Relaxed structures: SnPtSe4

In SnPtSe4, every Pt atom was replaced by Ge, Zr, Nb or Mo. Each began in the structure of SnPtSe4, and the atoms and the lattice relaxed within its symmetry.

SnPtSe4 (C2/m), relaxed in LDA (GPAW):
{"group": "C2/m", "cell": {"a": 11.241, "b": 3.755, "c": 6.466, "beta": 101.43}, "sites": [["Pt", "2a", 0, 0, 0], ["Se", "4i", 0.1239, 0.5, 0.8984], ["Se", "4i", 0.1351, 0, 0.3556], ["Sn", "2d", 0, 0.5, 0.5]]}

SnGeSe4 (C2/m), relaxed in r2SCAN+rVV10 (VASP) (doubtful: two programs disagree under rev-vdW-DF2):
{"group": "C2/m", "cell": {"a": 12.793, "b": 3.714, "c": 6.451, "beta": 100.11}, "sites": [["Ge", "2a", 0, 0, 0], ["Se", "4i", 0.12, 0.5, 0.8877], ["Se", "4i", 0.1232, 0, 0.3615], ["Sn", "2d", 0, 0.5, 0.5]]}

SnGeSe4 (C2/m), relaxed in rev-vdW-DF2 (VASP) (doubtful: two programs disagree under rev-vdW-DF2):
{"group": "C2/m", "cell": {"a": 12.497, "b": 3.742, "c": 6.51, "beta": 100.65}, "sites": [["Ge", "2a", 0, 0, 0], ["Se", "4i", 0.1252, 0.5, 0.8905], ["Se", "4i", 0.1287, 0, 0.3641], ["Sn", "2d", 0, 0.5, 0.5]]}

SnZrSe4 (C2/m), relaxed in r2SCAN+rVV10 (VASP):
{"group": "C2/m", "cell": {"a": 12.704, "b": 3.797, "c": 6.69, "beta": 98.72}, "sites": [["Se", "4i", 0.1253, 0, 0.3725], ["Se", "4i", 0.1255, 0.5, 0.8763], ["Sn", "2d", 0, 0.5, 0.5], ["Zr", "2a", 0, 0, 0]]}

SnZrSe4 (C2/m), relaxed in rev-vdW-DF2 (VASP):
{"group": "C2/m", "cell": {"a": 12.503, "b": 3.781, "c": 6.76, "beta": 98.13}, "sites": [["Se", "4i", 0.1287, 0.5, 0.8753], ["Se", "4i", 0.1291, 0, 0.363], ["Sn", "2d", 0, 0.5, 0.5], ["Zr", "2a", 0, 0, 0]]}

SnNbSe4 (C2/m), unstable to distortion according to a learned potential, relaxed in r2SCAN+rVV10 (VASP):
{"group": "C2/m", "cell": {"a": 12.567, "b": 3.66, "c": 6.723, "beta": 98.98}, "sites": [["Nb", "2a", 0, 0, 0], ["Se", "4i", 0.1242, 0.5, 0.8779], ["Se", "4i", 0.1256, 0, 0.3466], ["Sn", "2d", 0, 0.5, 0.5]]}

SnNbSe4 (C2/m), unstable to distortion according to a learned potential, relaxed in rev-vdW-DF2 (VASP):
{"group": "C2/m", "cell": {"a": 12.394, "b": 3.645, "c": 6.791, "beta": 98.37}, "sites": [["Nb", "2a", 0, 0, 0], ["Se", "4i", 0.1268, 0.5, 0.8774], ["Se", "4i", 0.1296, 0, 0.3385], ["Sn", "2d", 0, 0.5, 0.5]]}

SnMoSe4 (C2/m), unstable to distortion according to a learned potential, relaxed in rev-vdW-DF2 (VASP) (doubtful: two programs disagree under rev-vdW-DF2):
{"group": "C2/m", "cell": {"a": 12.304, "b": 3.505, "c": 6.899, "beta": 100.62}, "sites": [["Mo", "2a", 0, 0, 0], ["Se", "4i", 0.1256, 0.5, 0.879], ["Se", "4i", 0.1307, 0, 0.3265], ["Sn", "2d", 0, 0.5, 0.5]]}

SnMoSe4 (C2/m), unstable to distortion according to a learned potential, relaxed in LDA (GPAW):
{"group": "C2/m", "cell": {"a": 11.938, "b": 3.428, "c": 6.789, "beta": 100.52}, "sites": [["Mo", "2a", 0, 0, 0], ["Se", "4i", 0.1277, 0.5, 0.8775], ["Se", "4i", 0.1324, 0, 0.3267], ["Sn", "2d", 0, 0.5, 0.5]]}

SnGeSe4 (C2/m), held on the lattice of SnPtSe4, relaxed in r2SCAN+rVV10 (VASP) (doubtful: two programs disagree under rev-vdW-DF2):
{"group": "C2/m", "cell": {"a": 11.822, "b": 3.78, "c": 6.517, "beta": 100.85}, "sites": [["Ge", "2a", 0, 0, 0], ["Se", "4i", 0.1277, 0.5, 0.8904], ["Se", "4i", 0.131, 0, 0.3639], ["Sn", "2d", 0, 0.5, 0.5]]}

SnGeSe4 (C2/m), held on the lattice of SnPtSe4, relaxed in rev-vdW-DF2 (VASP) (doubtful: two programs disagree under rev-vdW-DF2):
{"group": "C2/m", "cell": {"a": 11.613, "b": 3.812, "c": 6.569, "beta": 101.18}, "sites": [["Ge", "2a", 0, 0, 0], ["Se", "4i", 0.1334, 0.5, 0.8933], ["Se", "4i", 0.1369, 0, 0.3672], ["Sn", "2d", 0, 0.5, 0.5]]}
